Relaxed structures: HfSnSe2S2

A uniaxial stress strained a sheet of HfSnSe2S2 in its plane, at right angles to a shortest lattice vector. Positive strain is tensile. The atoms and the rest of the lattice relaxed, so that the only stress is the imposed one.

A sheet of HfSnSe2S2, relaxed in PBE (VASP):
6
Lattice="6.6084 0 0 0 3.7183 0 0 0 16.1338" pbc="T T F"
Se 1.225 1.859 6.527
Se 4.243 0 6.556
Sn 6.518 0 7.956
Hf 3.307 1.859 8.361
S 5.559 1.859 9.536
S 2.205 0 9.614

A sheet of HfSnSe2S2, -1.6% uniaxial strain in its plane, at right angles to a shortest lattice vector, relaxed in PBE (VASP):
6
Lattice="6.5028 0 0 0 3.7325 0 0 0 16.1338" pbc="T T F"
Se 1.202 1.866 6.507
Se 4.172 0 6.554
Sn 6.433 0 7.967
Hf 3.252 1.866 8.355
S 5.473 1.866 9.548
S 2.156 0 9.62

A sheet of HfSnSe2S2, -0.8% uniaxial strain in its plane, at right angles to a shortest lattice vector, relaxed in PBE (VASP):
6
Lattice="6.5557 0 0 0 3.7252 0 0 0 16.1338" pbc="T T F"
Se 1.213 1.863 6.516
Se 4.208 0 6.555
Sn 6.477 0 7.963
Hf 3.28 1.863 8.357
S 5.515 1.863 9.543
S 2.179 0 9.616

A sheet of HfSnSe2S2, +0.8% uniaxial strain in its plane, at right angles to a shortest lattice vector, relaxed in PBE (VASP):
6
Lattice="6.6614 0 0 0 3.7118 0 0 0 16.1338" pbc="T T F"
Se 1.236 1.856 6.539
Se 4.276 0 6.555
Sn 6.556 0 7.947
Hf 3.335 1.856 8.367
S 5.603 1.856 9.529
S 2.236 0 9.615

A sheet of HfSnSe2S2, +1.6% uniaxial strain in its plane, at right angles to a shortest lattice vector, relaxed in PBE (VASP):
6
Lattice="6.7143 0 0 0 3.7055 0 0 0 16.1338" pbc="T T F"
Se 4.302 0 6.55
Se 1.25 1.853 6.553
Sn 6.582 0 7.926
Hf 3.36 1.853 8.378
S 5.652 1.853 9.517
S 2.28 0 9.626

A sheet of HfSnSe2S2, +1.6% uniaxial strain in its plane, at right angles to a shortest lattice vector, other dimensions held, relaxed in PBE (VASP):
6
Lattice="6.7143 0 0 0 3.7183 0 0 0 16.1338" pbc="T T F"
Se 4.302 0 6.553
Se 1.249 1.859 6.555
Sn 6.584 0 7.928
Hf 3.36 1.859 8.378
S 5.651 1.859 9.515
S 2.28 0 9.621
